Relaxed structures: RuIr3Ni2

In RuIr3Ni2, every Ru atom was replaced by Fe, Cu or Ag. Each began in the structure of RuIr3Ni2, and the atoms and the lattice relaxed within its symmetry.

RuIr3Ni2 (P3m1), relaxed in PBEsol (VASP):
{"group": "P3m1", "cell": {"a": 2.684, "c": 12.452}, "sites": [["Ir", "1b", "1/3", "2/3", 0.763], ["Ir", "1c", "2/3", "1/3", 0.24], ["Ir", "1c", "2/3", "1/3", 0.5844], ["Ni", "1b", "1/3", "2/3", 0.0768], ["Ni", "1c", "2/3", "1/3", 0.9247], ["Ru", "1b", "1/3", "2/3", 0.4111]]}

AgIr3Ni2 (P3m1), held on the lattice of RuIr3Ni2, spin-polarized, relaxed in PBEsol (VASP):
{"group": "P3m1", "cell": {"a": 2.684, "c": 12.451}, "sites": [["Ag", "1b", "1/3", "2/3", 0.4114], ["Ir", "1b", "1/3", "2/3", 0.7695], ["Ir", "1c", "2/3", "1/3", 0.2245], ["Ir", "1c", "2/3", "1/3", 0.5983], ["Ni", "1b", "1/3", "2/3", 0.0701], ["Ni", "1c", "2/3", "1/3", 0.9262]]}
